Relaxed structures: Rh5Ni4

Films of Rh5Ni4 with (001) faces were cut to different thicknesses. Each has the bulk's composition, and bare surfaces. The in-plane lattice was held at the bulk's, and all atoms relaxed.

The (001) surface of Rh5Ni4 (I4/mmm), 3.6 Å film, spin-polarized, relaxed in PBEsol:
18
Lattice="7.7928 0 0 0 7.7928 0 0 0 14.8168" pbc="T T F"
Ni 1.33 1.33 6.587
Rh 3.896 1.344 6.555
Ni 6.463 1.33 6.587
Rh 1.344 3.896 6.555
Rh 3.896 3.896 6.61
Rh 6.449 3.896 6.555
Rh 3.896 6.449 6.555
Ni 1.33 6.463 6.587
Ni 6.463 6.463 6.587
Rh 0 0 8.207
Ni 2.567 2.567 8.23
Ni 5.226 2.567 8.23
Ni 2.567 5.226 8.23
Ni 5.226 5.226 8.23
Rh 2.552 0 8.262
Rh 5.24 0 8.262
Rh 0 2.552 8.262
Rh 0 5.24 8.262

The (001) surface of Rh5Ni4 (I4/mmm), 3.6 Å film, spin-polarized, relaxed in r2SCAN (doubtful):
18
Lattice="7.8567 0 0 0 7.8567 0 0 0 14.8168" pbc="T T F"
Rh 3.928 1.356 6.532
Rh 1.356 3.928 6.532
Rh 6.5 3.928 6.532
Rh 3.928 6.5 6.532
Ni 1.373 1.373 6.589
Ni 6.484 1.373 6.589
Ni 1.373 6.484 6.589
Ni 6.484 6.484 6.589
Rh 3.928 3.928 6.701
Rh 0 0 8.116
Ni 2.555 2.555 8.227
Ni 5.302 2.555 8.227
Ni 2.555 5.302 8.227
Ni 5.302 5.302 8.227
Rh 2.572 0 8.285
Rh 5.285 0 8.285
Rh 0 2.572 8.285
Rh 0 5.285 8.285

The (001) surface of Rh5Ni4 (I4/mmm), 5.5 Å film, spin-polarized, relaxed in PBEsol:
27
Lattice="7.7928 0 0 0 7.7928 0 0 0 16.6337" pbc="T T F"
Rh 3.896 1.356 6.549
Rh 1.356 3.896 6.549
Rh 6.437 3.896 6.549
Rh 3.896 6.437 6.549
Ni 1.315 1.315 6.604
Ni 6.478 1.315 6.604
Rh 3.896 3.896 6.632
Ni 1.315 6.478 6.604
Ni 6.478 6.478 6.604
Rh 0 0 8.317
Rh 2.574 0 8.317
Rh 5.219 0 8.317
Rh 0 2.574 8.317
Ni 2.588 2.588 8.317
Ni 5.205 2.588 8.317
Rh 0 5.219 8.317
Ni 2.588 5.205 8.317
Ni 5.205 5.205 8.317
Ni 1.315 1.315 10.029
Ni 6.478 1.315 10.029
Rh 3.896 3.896 10.001
Ni 1.315 6.478 10.029
Ni 6.478 6.478 10.029
Rh 3.896 1.356 10.084
Rh 1.356 3.896 10.084
Rh 6.437 3.896 10.084
Rh 3.896 6.437 10.084

The (001) surface of Rh5Ni4 (I4/mmm), 5.5 Å film, spin-polarized, relaxed in r2SCAN (doubtful):
27
Lattice="7.8567 0 0 0 7.8567 0 0 0 16.6337" pbc="T T F"
Rh 3.928 1.37 6.474
Rh 1.37 3.928 6.474
Rh 6.486 3.928 6.474
Rh 3.928 6.486 6.474
Ni 1.328 1.328 6.617
Ni 6.529 1.328 6.617
Rh 3.928 3.928 6.571
Ni 1.328 6.529 6.617
Ni 6.529 6.529 6.617
Rh 0 0 8.317
Rh 2.624 0 8.317
Rh 5.233 0 8.317
Rh 0 2.624 8.317
Ni 2.612 2.612 8.317
Ni 5.245 2.612 8.317
Rh 0 5.233 8.317
Ni 2.612 5.245 8.317
Ni 5.245 5.245 8.317
Ni 1.328 1.328 10.017
Ni 6.529 1.328 10.017
Ni 1.328 6.529 10.017
Ni 6.529 6.529 10.017
Rh 3.928 3.928 10.063
Rh 3.928 1.37 10.16
Rh 1.37 3.928 10.16
Rh 6.486 3.928 10.16
Rh 3.928 6.486 10.16

The (001) surface of Rh5Ni4 (I4/mmm), 7.3 Å film, spin-polarized, relaxed in PBEsol:
36
Lattice="7.7928 0 0 0 7.7928 0 0 0 18.4505" pbc="T T F"
Rh 3.896 1.372 6.541
Rh 1.372 3.896 6.541
Rh 6.42 3.896 6.541
Rh 3.896 6.42 6.541
Ni 1.322 1.322 6.597
Ni 6.471 1.322 6.597
Rh 3.896 3.896 6.62
Ni 1.322 6.471 6.597
Ni 6.471 6.471 6.597
Rh 0 0 8.28
Rh 2.581 0 8.283
Rh 5.212 0 8.283
Rh 0 2.581 8.283
Ni 2.595 2.595 8.345
Ni 5.197 2.595 8.345
Rh 0 5.212 8.283
Ni 2.595 5.197 8.345
Ni 5.197 5.197 8.345
Ni 1.301 1.301 10.105
Ni 6.492 1.301 10.105
Ni 1.301 6.492 10.105
Ni 6.492 6.492 10.105
Rh 3.896 1.316 10.168
Rh 1.316 3.896 10.168
Rh 3.896 3.896 10.171
Rh 6.477 3.896 10.168
Rh 3.896 6.477 10.168
Rh 0 0 11.83
Rh 2.524 0 11.909
Rh 5.269 0 11.909
Rh 0 2.524 11.909
Ni 2.574 2.574 11.853
Ni 5.218 2.574 11.853
Ni 2.574 5.218 11.853
Ni 5.218 5.218 11.853
Rh 0 5.269 11.909

The (001) surface of Rh5Ni4 (I4/mmm), 7.3 Å film, spin-polarized, relaxed in r2SCAN (doubtful):
36
Lattice="7.8567 0 0 0 7.8567 0 0 0 18.4505" pbc="T T F"
Rh 3.928 1.373 6.471
Rh 1.373 3.928 6.471
Rh 6.484 3.928 6.471
Rh 3.928 6.484 6.471
Ni 1.34 1.34 6.59
Ni 6.517 1.34 6.59
Rh 3.928 3.928 6.58
Ni 1.34 6.517 6.59
Ni 6.517 6.517 6.59
Rh 0 0 8.272
Rh 2.606 0 8.27
Rh 5.251 0 8.27
Rh 0 2.606 8.27
Ni 2.605 2.605 8.293
Ni 5.251 2.605 8.293
Rh 0 5.251 8.27
Ni 2.605 5.251 8.293
Ni 5.251 5.251 8.293
Ni 1.323 1.323 10.158
Rh 3.928 1.322 10.181
Ni 6.534 1.323 10.158
Rh 1.322 3.928 10.181
Rh 3.928 3.928 10.179
Rh 6.534 3.928 10.181
Ni 1.323 6.534 10.158
Rh 3.928 6.534 10.181
Ni 6.534 6.534 10.158
Rh 0 0 11.871
Ni 2.589 2.589 11.86
Ni 5.268 2.589 11.86
Ni 2.589 5.268 11.86
Ni 5.268 5.268 11.86
Rh 2.556 0 11.98
Rh 5.301 0 11.98
Rh 0 2.556 11.98
Rh 0 5.301 11.98
